Relaxed structures from a DFT study of Pb on Si's site in SiO2 (P3221)

They can include metastable forms and reference structures, such as a clean host or a free molecule. Learned potentials proposed many of the starting structures, and made any amorphous part.

A periodic cell (48 O, 1 Pb and 23 Si atoms, charge -2), relaxed in HSE06:
72
Lattice="-4.9196 -8.521 0 -9.8392 0 0 0 0 -10.8317" pbc="T T T"
Si -8.43 -6.257 -10.827
Si -13.321 -6.2 -10.761
Si -10.918 -2.058 -10.796
Si -6.135 -2.105 -10.815
O -4.67 -1.855 -10.208
O -11.884 -5.929 -10.127
O -7.022 -5.927 -10.108
O -9.505 -1.871 -10.053
O -9.48 -6.898 -9.827
O -7.113 -2.644 -9.652
O -2.187 -2.53 -9.737
O -4.568 -6.545 -9.618
O -9.258 -4.349 -9.074
Si -8.617 -2.863 -9.096
Si -3.605 -2.202 -9.055
Si -10.888 -6.666 -9.018
Si -5.992 -6.283 -8.92
O -11.434 -8.105 -8.697
O -6.444 -7.664 -8.226
O -4.03 -3.491 -8.209
O -3.459 -0.924 -8.104
O -5.997 -5.099 -7.821
O -10.7 -5.701 -7.736
O -8.847 -2.74 -7.513
Si -9.781 -4.329 -7.411
Pb -8.192 -0.133 -7.432
Si -7.405 -8.509 -7.25
Si -5.092 -3.969 -7.082
O -13.476 -6.586 -6.879
O -10.982 -3.504 -6.565
O -5.975 -2.706 -6.637
O -8.328 -7.55 -6.379
O -8.784 -4.955 -6.251
O -1.543 -0.879 -6.312
O -4.366 -4.459 -5.719
O -6.774 -0.34 -5.725
Si -10.979 -2.253 -5.563
Si -3.685 -5.93 -5.467
Si -8.523 -6.279 -5.414
Si -6.133 -1.718 -5.344
O -9.579 -1.897 -4.836
O -12.126 -5.802 -4.665
O -4.657 -1.581 -4.655
O -7.157 -6.039 -4.592
O -4.634 -6.737 -4.401
O -2.215 -2.524 -4.38
O -9.662 -6.662 -4.342
O -7.05 -2.502 -4.227
Si -8.531 -2.246 -3.671
Si -6.004 -6.55 -3.609
Si -11.086 -6.444 -3.64
Si -3.601 -2.21 -3.634
O -6.39 -7.98 -2.972
O -9.019 -3.621 -2.99
O -11.556 -7.81 -2.919
O -4.138 -3.563 -2.947
O -8.53 -1.063 -2.55
O -5.846 -5.488 -2.408
O -10.909 -5.375 -2.437
O -3.359 -1.158 -2.422
Si -9.911 -4.283 -1.833
Si -4.984 -4.284 -1.791
Si -7.559 -0.003 -1.809
Si -2.41 -0.026 -1.792
O -8.195 -7.36 -1.168
O -6.016 -3.263 -1.105
O -10.813 -3.148 -1.138
O -13.337 -7.416 -1.011
O -8.894 -4.937 -0.791
O -3.958 -4.854 -0.689
O -6.642 -0.786 -0.741
O -1.499 -0.648 -0.614

A periodic cell (48 O, 1 Pb and 23 Si atoms, charge +1, net moment 1 μB), relaxed in HSE06:
72
Lattice="-4.9196 -8.521 0 -9.8392 0 0 0 0 -10.8317" pbc="T T T"
Si -3.686 -6.303 -10.822
Si -6.067 -1.958 -10.801
O -9.517 -2.093 -10.48
O -7.115 -5.881 -10.168
O -12.06 -6.169 -10.137
O -4.637 -1.667 -10.125
O -9.521 -6.73 -9.716
O -4.698 -6.731 -9.659
O -2.174 -2.537 -9.721
O -7.076 -2.487 -9.639
Si -8.623 -2.458 -9.206
Si -10.948 -6.513 -9.06
Si -6.129 -6.411 -8.999
Si -3.599 -2.237 -9.028
O -11.457 -8.021 -8.478
O -9.049 -3.824 -8.468
O -6.651 -7.792 -8.37
O -4.145 -3.605 -8.379
O -9.011 -1.248 -8.186
O -10.921 -5.513 -7.815
O -6.032 -5.299 -7.829
O -3.46 -1.158 -7.842
Si -9.944 -4.358 -7.23
Si -5.107 -4.142 -7.205
Si -2.545 -0.007 -7.202
Pb -7.993 -0.288 -6.811
O -13.742 -7.024 -6.646
O -10.85 -3.196 -6.579
O -6.042 -2.954 -6.606
O -8.42 -7.481 -6.454
O -8.987 -4.947 -6.088
O -1.507 -0.653 -6.133
O -4.213 -4.629 -5.937
O -6.368 -0.512 -5.706
Si -10.884 -2.038 -5.462
Si -8.511 -6.304 -5.361
Si -3.7 -6.043 -5.367
Si -5.932 -2.031 -5.28
O -9.329 -1.757 -4.954
O -12.008 -6.036 -4.867
O -7.081 -6.005 -4.693
O -4.441 -1.882 -4.749
O -9.564 -6.763 -4.237
O -6.971 -2.575 -4.167
O -1.968 -2.468 -4.216
O -4.584 -6.604 -4.146
Si -11.044 -6.535 -3.659
Si -8.466 -2.288 -3.632
Si -3.439 -2.292 -3.554
Si -6.06 -6.441 -3.527
O -11.577 -7.888 -2.974
O -9.132 -3.622 -3.047
O -6.502 -7.855 -2.908
O -3.989 -3.651 -2.893
O -11.001 -5.405 -2.52
O -8.48 -1.144 -2.506
O -3.446 -1.119 -2.456
O -6.004 -5.306 -2.386
Si -10.077 -4.259 -1.893
Si -7.461 -8.492 -1.784
Si -4.996 -4.218 -1.761
Si -7.574 -0.001 -1.812
O -11.108 -3.162 -1.314
O -8.4 -7.345 -1.162
O -13.46 -7.415 -1.15
O -5.913 -3.059 -1.131
O -9.138 -4.865 -0.72
O -4.091 -4.879 -0.601
O -6.65 -0.612 -0.635
O -1.64 -0.627 -0.62
Si -1.218 -2.09 -0.11
Si -8.523 -6.194 -0.046

A periodic cell (48 O, 1 Pb and 23 Si atoms, charge +2), relaxed in HSE06:
72
Lattice="-4.9196 -8.521 0 -9.8392 0 0 0 0 -10.8317" pbc="T T T"
Si -8.46 -6.431 -10.813
Si -6.183 -2.069 -10.815
O -11.822 -5.802 -10.294
O -7.006 -6.287 -10.097
O -2.301 -2.6 -9.956
O -4.822 -1.785 -10.005
O -9.677 -1.65 -9.887
O -7.271 -2.719 -9.803
O -9.499 -6.878 -9.666
O -4.4 -6.504 -9.558
Si -10.981 -6.575 -9.139
Si -3.561 -2.14 -9.078
Si -5.925 -6.22 -8.966
Si -8.648 -2.591 -9.012
O -11.727 -7.995 -8.865
O -9.286 -3.975 -8.538
O -3.114 -0.817 -8.25
Pb -13.585 -8.271 -8.134
O -3.891 -3.35 -8.065
O -5.944 -7.619 -8.027
O -5.982 -4.946 -8.016
O -10.985 -5.724 -7.762
O -8.473 -1.697 -7.648
Si -7.179 -8.489 -7.216
Si -10.065 -4.511 -7.21
Si -4.953 -4.059 -7.1
O -8.138 -7.447 -6.502
O -10.961 -3.384 -6.505
O -5.822 -2.878 -6.384
O -4.114 -5.234 -6.267
O -1.319 -0.81 -6.24
O -8.979 -5.01 -6.14
O -12.946 -7.93 -6.021
O -6.694 -0.007 -5.953
Si -8.394 -6.295 -5.388
Si -1.44 -2.224 -5.439
Si -6.44 -1.694 -5.426
Si -13.291 -6.308 -5.253
O -2.962 -2.369 -4.94
O -7.823 -2.185 -4.839
O -11.875 -5.899 -4.679
O -6.97 -5.921 -4.731
O -9.431 -6.831 -4.274
O -5.308 -1.444 -4.316
O -4.539 -6.768 -4.188
O -10.32 -2.157 -4.164
Si -3.983 -2.16 -3.711
Si -10.83 -6.48 -3.556
Si -6.024 -6.526 -3.571
Si -8.821 -2.209 -3.579
O -6.604 -7.931 -3.07
O -4.314 -3.637 -3.134
O -11.48 -7.769 -2.86
O -8.644 -3.614 -2.807
O -8.533 -0.968 -2.59
O -10.653 -5.319 -2.466
O -3.416 -1.267 -2.506
O -5.949 -5.508 -2.332
Si -2.537 -0.079 -1.88
Si -12.47 -8.483 -1.81
Si -5.074 -4.25 -1.848
Si -9.663 -4.28 -1.746
O -8.412 -7.518 -1.16
O -5.979 -3.128 -1.171
O -13.359 -7.348 -1.055
O -10.545 -3.109 -1.101
O -4.041 -4.77 -0.709
O -6.713 -0.716 -0.664
O -1.54 -0.64 -0.74
O -8.821 -4.997 -0.583
Si -13.271 -6.092 -0.072
Si -10.955 -2.01 -0.03

A periodic cell (48 O, 1 Pb and 23 Si atoms, charge +1, net moment 1 μB), relaxed in HSE06:
72
Lattice="-4.9196 -8.521 0 -9.8392 0 0 0 0 -10.8317" pbc="T T T"
Si -1.132 -1.955 -10.792
O -7.095 -6.017 -10.198
O -11.907 -5.842 -10.228
O -7.296 -2.849 -9.979
O -4.86 -1.859 -10.022
O -2.309 -2.529 -9.873
O -9.652 -1.74 -9.856
O -9.532 -6.878 -9.687
O -4.566 -6.403 -9.624
Si -11.02 -6.632 -9.117
Si -6.064 -6.184 -9.01
Si -8.58 -2.69 -9.036
Si -3.637 -2.196 -9.042
O -11.703 -8.057 -8.819
O -9.255 -4.079 -8.593
O -6.369 -7.563 -8.207
O -3.914 -3.49 -8.127
O -3.374 -0.905 -8.113
Pb -13.6 -8.405 -8.009
O -6.065 -4.969 -7.952
O -10.984 -5.76 -7.745
O -8.243 -1.889 -7.674
Si -7.33 -8.483 -7.262
Si -10.024 -4.561 -7.242
Si -4.946 -4.158 -7.097
O -10.874 -3.388 -6.545
O -1.294 -0.8 -6.44
O -8.26 -7.609 -6.305
O -4.092 -5.348 -6.301
O -5.678 -2.931 -6.305
O -8.945 -5.08 -6.169
O -6.606 -0.069 -5.893
O -12.884 -8.067 -5.842
Si -1.336 -2.163 -5.552
Si -6.29 -1.724 -5.378
Si -13.247 -6.403 -5.275
Si -8.402 -6.331 -5.333
O -2.812 -2.311 -4.94
O -6.94 -5.971 -4.752
O -11.842 -5.915 -4.736
O -7.624 -2.263 -4.721
O -10.165 -1.996 -4.33
O -5.146 -1.403 -4.299
O -4.499 -6.785 -4.178
O -9.404 -6.712 -4.126
Si -3.829 -2.13 -3.709
Si -5.979 -6.51 -3.575
Si -8.754 -2.171 -3.591
Si -10.866 -6.416 -3.528
O -4.164 -3.621 -3.176
O -6.531 -7.889 -2.984
O -11.483 -7.712 -2.814
O -8.76 -3.574 -2.801
O -8.507 -0.943 -2.58
O -10.846 -5.189 -2.499
O -3.292 -1.257 -2.47
O -5.903 -5.422 -2.402
Si -4.986 -4.197 -1.912
Si -12.482 -8.438 -1.776
Si -9.827 -4.194 -1.764
Si -2.494 -0.025 -1.812
O -5.902 -3.031 -1.321
O -8.419 -7.462 -1.168
O -10.676 -2.992 -1.135
O -13.401 -7.328 -1.037
O -3.99 -4.725 -0.758
O -9.045 -4.968 -0.613
O -6.725 -0.692 -0.643
O -1.542 -0.542 -0.609
Si -6.194 -2.09 -0.052
Si -8.536 -6.351 -0.005
Si -3.526 -6.071 -0.028

A periodic cell (48 O, 1 Pb and 23 Si atoms, charge +2), relaxed in DD-RSH-CAM:
72
Lattice="-4.9196 -8.521 0 -9.8392 0 0 0 0 -10.8317" pbc="T T T"
Si -8.457 -6.417 -10.774
Si -6.213 -2.082 -10.763
O -11.898 -5.772 -10.272
O -7.061 -6.269 -9.981
O -2.429 -2.612 -10.027
O -9.795 -1.757 -9.925
O -4.912 -1.809 -9.88
O -7.36 -2.663 -9.809
O -9.569 -6.796 -9.699
O -4.429 -6.554 -9.599
Si -11.022 -6.504 -9.145
Si -3.589 -2.128 -9.062
Si -8.726 -2.563 -9.031
Si -5.905 -6.235 -8.95
O -11.776 -7.893 -8.844
O -9.285 -3.931 -8.481
O -3.044 -0.803 -8.326
Pb -13.574 -8.218 -8.118
O -5.895 -7.614 -7.998
O -5.86 -4.958 -8.032
O -3.856 -3.283 -7.984
O -11.004 -5.652 -7.793
O -8.565 -1.612 -7.728
Si -7.144 -8.512 -7.256
Si -10.049 -4.514 -7.194
Si -4.912 -4.051 -7.082
O -8.096 -7.51 -6.517
O -10.886 -3.425 -6.401
O -5.835 -2.908 -6.392
O -1.337 -0.877 -6.304
O -4.085 -5.222 -6.244
O -8.969 -5.115 -6.203
O -12.959 -7.916 -6.049
O -6.758 -0.032 -5.94
Si -8.407 -6.373 -5.429
Si -1.393 -2.223 -5.42
Si -6.42 -1.716 -5.439
Si -13.305 -6.325 -5.247
O -2.872 -2.381 -4.854
O -7.741 -2.221 -4.776
O -7.025 -5.989 -4.739
O -11.913 -5.977 -4.632
O -9.472 -6.893 -4.364
O -5.233 -1.422 -4.433
O -4.588 -6.751 -4.233
O -10.231 -2.044 -4.206
Si -3.957 -2.09 -3.722
Si -10.811 -6.527 -3.579
Si -6.041 -6.485 -3.588
Si -8.779 -2.167 -3.565
O -4.324 -3.497 -3.058
O -6.571 -7.841 -2.977
O -11.409 -7.778 -2.808
O -8.693 -3.53 -2.749
O -3.457 -1.113 -2.583
O -8.453 -0.938 -2.605
O -10.546 -5.36 -2.544
O -5.954 -5.388 -2.449
Si -2.515 -0.057 -1.867
Si -12.405 -8.492 -1.792
Si -9.659 -4.311 -1.752
Si -5.079 -4.208 -1.849
O -10.634 -3.27 -1.06
O -5.956 -3.165 -1.06
O -8.325 -7.547 -1.042
O -13.284 -7.379 -1.034
O -4.082 -4.852 -0.771
O -1.541 -0.779 -0.839
O -6.684 -0.75 -0.66
O -8.786 -5.034 -0.635
Si -13.3 -6.116 -0.086
Si -11.036 -2.116 -0.066

A periodic cell (48 O, 1 Pb and 23 Si atoms, charge +1, net moment 1 μB), relaxed in DD-RSH-CAM:
72
Lattice="-4.9196 -8.521 0 -9.8392 0 0 0 0 -10.8317" pbc="T T T"
Si -8.514 -6.317 -10.817
Si -1.203 -2.044 -10.811
O -11.979 -5.822 -10.204
O -7.129 -5.998 -10.096
O -7.399 -2.823 -9.999
O -2.438 -2.545 -9.953
O -4.97 -1.919 -9.911
O -9.775 -1.82 -9.843
O -9.585 -6.76 -9.728
O -4.601 -6.429 -9.662
Si -11.044 -6.56 -9.128
Si -6.045 -6.179 -8.98
Si -8.652 -2.676 -9.045
Si -3.676 -2.18 -9.034
O -11.68 -7.984 -8.804
O -9.247 -4.049 -8.525
O -6.329 -7.531 -8.151
O -3.318 -0.852 -8.224
Pb -13.523 -8.374 -8.034
O -5.959 -4.962 -7.958
O -3.881 -3.404 -8.026
O -11.002 -5.696 -7.773
O -8.283 -1.825 -7.743
Si -7.305 -8.497 -7.299
Si -10.014 -4.572 -7.215
Si -4.911 -4.137 -7.063
O -1.332 -0.873 -6.502
O -10.803 -3.421 -6.45
O -8.238 -7.679 -6.324
O -4.065 -5.318 -6.262
O -5.708 -2.945 -6.299
O -8.958 -5.189 -6.203
O -12.879 -8.047 -5.901
O -6.642 -0.077 -5.854
Si -1.306 -2.162 -5.543
Si -8.428 -6.422 -5.363
Si -6.286 -1.729 -5.382
Si -13.265 -6.419 -5.271
O -2.735 -2.322 -4.867
O -7.001 -6.058 -4.754
O -11.892 -5.984 -4.667
O -7.58 -2.259 -4.678
O -10.098 -1.893 -4.39
O -5.095 -1.404 -4.389
O -9.452 -6.794 -4.2
O -4.553 -6.802 -4.243
Si -3.807 -2.073 -3.716
Si -5.993 -6.496 -3.602
Si -8.737 -2.107 -3.602
Si -10.854 -6.46 -3.53
O -4.159 -3.505 -3.108
O -6.497 -7.817 -2.899
O -8.809 -3.465 -2.783
O -11.432 -7.707 -2.74
O -10.729 -5.222 -2.556
O -8.455 -0.89 -2.618
O -5.884 -5.333 -2.535
O -3.317 -1.131 -2.538
Si -4.982 -4.181 -1.922
Si -12.442 -8.451 -1.755
Si -9.798 -4.204 -1.78
Si -2.472 -0.006 -1.797
O -5.888 -3.094 -1.226
O -8.338 -7.474 -1.068
O -10.723 -3.129 -1.079
O -13.348 -7.375 -0.992
O -4.017 -4.817 -0.825
O -8.951 -4.975 -0.693
O -6.722 -0.756 -0.657
O -1.539 -0.658 -0.678
Si -3.553 -6.102 -0.036
Si -6.238 -2.131 -0.014

A periodic cell (48 O, 1 Pb and 23 Si atoms), relaxed in DD-RSH-CAM:
72
Lattice="-4.9196 -8.521 0 -9.8392 0 0 0 0 -10.8317" pbc="T T T"
Si -13.451 -6.27 -10.815
Si -6.137 -2.009 -10.793
O -9.598 -1.958 -10.251
O -11.997 -5.976 -10.233
O -7.046 -5.982 -10.141
O -4.727 -1.735 -10.113
O -9.503 -6.65 -9.773
O -2.265 -2.508 -9.794
O -7.161 -2.499 -9.664
O -4.595 -6.678 -9.621
Si -10.954 -6.525 -9.157
Si -8.647 -2.459 -9.079
Si -3.633 -2.187 -9.052
Si -6.03 -6.398 -8.973
O -11.392 -7.991 -8.728
O -9.133 -3.866 -8.501
O -6.509 -7.74 -8.267
O -4.099 -3.495 -8.283
O -3.431 -1.018 -7.999
O -10.934 -5.561 -7.871
O -5.948 -5.232 -7.881
O -8.786 -1.463 -7.845
Si -9.99 -4.419 -7.267
Pb -12.553 -8.518 -7.219
Si -5.072 -4.101 -7.176
Si -2.499 0.001 -7.221
O -13.71 -7.055 -6.598
O -10.867 -3.288 -6.563
O -6.018 -2.959 -6.574
O -8.349 -7.499 -6.446
O -9.021 -5.024 -6.157
O -1.595 -0.782 -6.173
O -4.215 -4.652 -5.939
O -6.473 -0.529 -5.713
Si -10.952 -2.124 -5.469
Si -8.552 -6.333 -5.39
Si -3.729 -6.059 -5.364
Si -6.037 -1.996 -5.287
O -12.081 -6.024 -4.78
O -9.517 -1.844 -4.821
O -4.584 -1.877 -4.672
O -7.185 -6.014 -4.646
O -9.646 -6.787 -4.33
O -2.127 -2.543 -4.301
O -4.677 -6.56 -4.19
O -7.078 -2.545 -4.211
Si -11.056 -6.512 -3.649
Si -8.531 -2.251 -3.627
Si -3.523 -2.288 -3.573
Si -6.116 -6.418 -3.541
O -11.569 -7.817 -2.905
O -6.508 -7.814 -2.896
O -9.061 -3.58 -2.949
O -4.056 -3.592 -2.833
O -10.883 -5.377 -2.55
O -8.474 -1.077 -2.546
O -3.401 -1.104 -2.515
O -6.031 -5.285 -2.428
Si -9.965 -4.289 -1.853
Si -5.045 -4.232 -1.757
Si -7.563 0.001 -1.806
Si -2.503 -0.001 -1.807
O -10.95 -3.236 -1.182
O -13.393 -7.441 -1.067
O -8.319 -7.416 -1.101
O -5.962 -3.14 -1.064
O -8.977 -4.931 -0.777
O -4.144 -4.941 -0.66
O -6.653 -0.704 -0.704
O -1.593 -0.709 -0.714
Si -11.036 -2.104 -0.069
Si -8.442 -6.235 -0.039

A periodic cell (48 O, 1 Pb and 23 Si atoms, charge -1, net moment 1 μB), relaxed in DD-RSH-CAM:
72
Lattice="-4.9196 -8.521 0 -9.8392 0 0 0 0 -10.8317" pbc="T T T"
Si -13.422 -6.256 -10.806
Si -6.173 -2.013 -10.763
O -11.953 -5.966 -10.267
O -9.589 -2.034 -10.277
O -7.025 -5.947 -10.12
O -4.75 -1.731 -10.11
O -9.467 -6.671 -9.767
O -2.288 -2.522 -9.836
O -4.576 -6.595 -9.603
O -7.192 -2.525 -9.645
Si -10.947 -6.621 -9.192
Si -8.684 -2.518 -9.05
Si -3.634 -2.158 -9.065
O -11.396 -8.082 -8.877
Si -6.001 -6.322 -8.936
O -9.159 -3.977 -8.568
O -6.476 -7.664 -8.228
O -4.083 -3.434 -8.236
O -3.379 -0.955 -8.069
O -10.935 -5.669 -7.884
O -5.952 -5.131 -7.871
O -8.914 -1.606 -7.805
Si -9.998 -4.509 -7.311
Pb -12.644 -8.51 -7.23
Si -2.441 0 -7.223
Si -5.078 -4.014 -7.132
O -4.03 -6.923 -6.616
O -10.873 -3.393 -6.574
O -6.021 -2.86 -6.559
O -8.292 -7.561 -6.376
O -9.003 -5.086 -6.205
O -1.56 -0.862 -6.22
O -4.236 -4.542 -5.874
O -6.489 -0.444 -5.582
Si -10.926 -2.201 -5.509
Si -8.551 -6.362 -5.377
Si -3.773 -6.001 -5.383
Si -6.036 -1.902 -5.257
O -12.113 -6.004 -4.803
O -9.504 -1.926 -4.838
O -4.556 -1.849 -4.678
O -7.208 -5.999 -4.602
O -9.67 -6.791 -4.335
O -2.113 -2.576 -4.328
O -7.039 -2.551 -4.177
O -4.668 -6.474 -4.147
Si -11.093 -6.507 -3.682
Si -8.507 -2.261 -3.636
Si -3.503 -2.289 -3.591
Si -6.111 -6.39 -3.519
O -11.601 -7.776 -2.873
O -6.466 -7.809 -2.896
O -9.021 -3.58 -2.923
O -4.073 -3.569 -2.83
O -10.882 -5.358 -2.596
O -8.507 -1.054 -2.587
O -3.341 -1.111 -2.522
O -6.053 -5.275 -2.386
Si -9.961 -4.298 -1.866
Si -12.517 -8.52 -1.806
Si -2.457 -0.002 -1.806
Si -5.043 -4.222 -1.745
O -10.965 -3.245 -1.215
O -8.259 -7.411 -1.093
O -13.423 -7.46 -1.027
O -5.961 -3.157 -1.022
O -8.99 -4.954 -0.783
O -4.103 -4.937 -0.685
O -6.687 -0.745 -0.738
O -1.55 -0.715 -0.713
Si -11.028 -2.13 -0.083
Si -8.416 -6.232 -0.023

A periodic cell (48 O, 1 Pb and 23 Si atoms, charge -2), relaxed in DD-RSH-CAM:
72
Lattice="-4.9196 -8.521 0 -9.8392 0 0 0 0 -10.8317" pbc="T T T"
Si -8.423 -6.286 -10.806
Si -13.333 -6.23 -10.77
Si -10.947 -2.102 -10.802
Si -6.163 -2.114 -10.805
O -11.932 -5.932 -10.114
O -4.766 -1.821 -10.115
O -7.057 -5.965 -10.04
O -9.597 -1.889 -9.987
O -9.531 -6.85 -9.854
O -2.286 -2.5 -9.82
O -4.595 -6.552 -9.657
O -7.201 -2.622 -9.705
O -9.287 -4.338 -9.109
Si -8.663 -2.872 -9.107
Si -3.627 -2.13 -9.053
Si -10.91 -6.624 -9.031
Si -5.973 -6.275 -8.912
O -11.435 -8.045 -8.674
O -3.385 -0.837 -8.174
O -6.395 -7.601 -8.137
O -4.003 -3.369 -8.144
O -5.893 -5.059 -7.881
O -10.713 -5.661 -7.781
O -8.845 -2.818 -7.527
Si -9.754 -4.341 -7.434
Pb -8.133 -0.127 -7.435
Si -7.348 -8.507 -7.241
Si -5.053 -3.947 -7.086
O -13.419 -6.653 -6.818
O -5.975 -2.757 -6.589
O -10.901 -3.546 -6.508
O -8.747 -5.048 -6.353
O -1.516 -0.957 -6.383
O -8.247 -7.614 -6.304
O -4.331 -4.489 -5.769
O -6.763 -0.398 -5.754
Si -10.98 -2.279 -5.565
Si -3.71 -5.95 -5.454
Si -8.543 -6.31 -5.439
Si -6.154 -1.759 -5.332
O -9.63 -1.919 -4.784
O -12.223 -5.832 -4.569
O -4.714 -1.633 -4.616
O -9.75 -6.652 -4.458
O -4.749 -6.693 -4.463
O -7.264 -6.024 -4.526
O -2.268 -2.504 -4.444
O -7.109 -2.495 -4.251
Si -8.551 -2.214 -3.657
Si -6.058 -6.485 -3.612
Si -11.092 -6.43 -3.644
Si -3.601 -2.188 -3.642
O -6.384 -7.876 -2.91
O -11.522 -7.764 -2.873
O -8.994 -3.536 -2.895
O -4.095 -3.498 -2.88
O -8.494 -0.995 -2.609
O -10.814 -5.354 -2.495
O -5.837 -5.386 -2.482
O -3.315 -1.094 -2.505
Si -12.447 -8.518 -1.817
Si -9.857 -4.301 -1.81
Si -4.955 -4.267 -1.79
Si -2.38 -0.023 -1.797
O -8.153 -7.433 -1.07
O -10.773 -3.247 -1.052
O -13.287 -7.453 -0.98
O -5.945 -3.284 -1.036
O -8.84 -5.006 -0.827
O -6.653 -0.845 -0.79
O -3.964 -4.931 -0.741
O -1.462 -0.739 -0.708

A periodic cell (48 O, 1 Pb and 23 Si atoms, charge +1, net moment 1 μB), relaxed in DD-RSH-CAM:
72
Lattice="-4.9196 -8.521 0 -9.8392 0 0 0 0 -10.8317" pbc="T T T"
Si -3.7 -6.32 -10.83
Si -6.08 -1.975 -10.8
O -9.574 -2.133 -10.415
O -12.127 -6.157 -10.094
O -7.178 -5.896 -10.112
O -4.698 -1.664 -10.075
O -9.591 -6.7 -9.772
O -2.242 -2.518 -9.775
O -4.755 -6.714 -9.716
O -7.122 -2.471 -9.681
Si -8.633 -2.447 -9.188
Si -10.977 -6.467 -9.083
Si -6.136 -6.384 -8.999
Si -3.615 -2.198 -9.033
O -11.458 -7.957 -8.435
O -9.024 -3.786 -8.421
O -6.62 -7.729 -8.311
O -4.131 -3.528 -8.328
O -8.938 -1.236 -8.173
O -10.893 -5.473 -7.861
O -5.969 -5.259 -7.878
O -3.413 -1.097 -7.904
Si -9.913 -4.371 -7.229
Si -5.08 -4.128 -7.204
Si -2.5 -0.007 -7.202
Pb -7.964 -0.283 -6.825
O -13.726 -7.067 -6.614
O -6.018 -2.988 -6.57
O -10.788 -3.242 -6.527
O -8.355 -7.538 -6.394
O -1.48 -0.722 -6.191
O -8.977 -5.036 -6.14
O -4.197 -4.668 -5.975
O -6.412 -0.575 -5.716
Si -10.876 -2.062 -5.463
Si -8.527 -6.347 -5.357
Si -3.724 -6.061 -5.373
Si -5.963 -2.061 -5.266
O -9.358 -1.762 -4.923
O -12.065 -6.072 -4.836
O -4.501 -1.915 -4.705
O -7.156 -6.017 -4.627
O -9.63 -6.78 -4.301
O -2.009 -2.445 -4.262
O -4.651 -6.571 -4.192
O -7.018 -2.585 -4.186
Si -11.063 -6.527 -3.669
Si -8.48 -2.267 -3.63
Si -3.445 -2.262 -3.563
Si -6.081 -6.401 -3.519
O -9.14 -3.563 -3.009
O -11.575 -7.839 -2.933
O -6.476 -7.781 -2.843
O -3.958 -3.585 -2.843
O -10.952 -5.377 -2.583
O -8.441 -1.112 -2.544
O -3.392 -1.066 -2.518
O -5.971 -5.238 -2.439
Si -10.057 -4.266 -1.899
Si -7.423 -8.49 -1.782
Si -4.964 -4.205 -1.766
Si -7.552 -0.005 -1.812
O -11.082 -3.216 -1.275
O -13.416 -7.457 -1.103
O -8.348 -7.389 -1.1
O -5.858 -3.087 -1.079
O -9.118 -4.919 -0.776
O -4.084 -4.937 -0.66
O -6.637 -0.665 -0.683
O -1.617 -0.691 -0.673
Si -1.233 -2.126 -0.112
Si -8.536 -6.214 -0.047

A periodic cell (48 O and 24 Si atoms), relaxed in DD-RSH-CAM:
72
Lattice="-4.9196 -8.521 0 -9.8392 0 0 0 0 -10.8317" pbc="T T T"
O -9.574 -1.803 -10.171
O -4.658 -1.772 -10.16
O -12.085 -6.028 -10.146
O -7.165 -6.03 -10.132
O -9.624 -6.735 -9.738
O -4.703 -6.745 -9.742
O -7.116 -2.456 -9.711
O -2.198 -2.448 -9.709
Si -11.025 -6.468 -9.037
Si -6.1 -6.476 -9.033
Si -8.537 -2.22 -9.041
Si -3.619 -2.212 -9.035
O -11.511 -7.805 -8.327
O -6.581 -7.814 -8.324
O -9.012 -3.56 -8.325
O -4.099 -3.561 -8.346
O -8.443 -1.061 -7.954
O -10.886 -5.315 -7.949
O -5.953 -5.323 -7.944
O -3.519 -1.07 -7.931
Si -12.443 -8.5 -7.239
Si -7.514 -8.499 -7.237
Si -9.955 -4.239 -7.235
Si -5.025 -4.24 -7.243
O -13.373 -7.415 -6.544
O -8.446 -7.415 -6.542
O -10.875 -3.143 -6.544
O -5.941 -3.143 -6.545
O -9.054 -4.937 -6.123
O -4.121 -4.93 -6.131
O -6.623 -0.677 -6.13
O -1.682 -0.665 -6.127
Si -8.574 -6.284 -5.429
Si -3.651 -6.28 -5.435
Si -6.133 -2.019 -5.435
Si -1.206 -2.016 -5.433
O -12.078 -6.042 -4.743
O -7.166 -6.042 -4.734
O -9.666 -1.757 -4.691
O -4.761 -1.724 -4.676
O -7.208 -2.514 -4.37
O -2.296 -2.492 -4.375
O -9.622 -6.734 -4.318
O -4.703 -6.731 -4.329
Si -11.033 -6.489 -3.628
Si -6.109 -6.481 -3.628
Si -8.584 -2.236 -3.627
Si -3.67 -2.215 -3.624
O -11.512 -7.835 -2.932
O -6.578 -7.818 -2.912
O -9.073 -3.575 -2.926
O -4.143 -3.558 -2.92
O -10.916 -5.349 -2.522
O -5.986 -5.33 -2.537
O -8.406 -1.108 -2.518
O -3.483 -1.088 -2.517
Si -9.979 -4.274 -1.819
Si -5.052 -4.264 -1.821
Si -7.491 -0.013 -1.819
Si -2.562 -0.006 -1.81
O -13.337 -7.463 -1.099
O -8.41 -7.463 -1.084
O -10.901 -3.203 -1.091
O -5.966 -3.192 -1.087
O -9.041 -4.975 -0.742
O -4.126 -4.975 -0.742
O -6.553 -0.696 -0.73
O -1.623 -0.701 -0.729
Si -8.561 -6.301 -0.009
Si -3.645 -6.305 -0.018
Si -10.997 -2.039 -0.009
Si -6.074 -2.028 -0.007
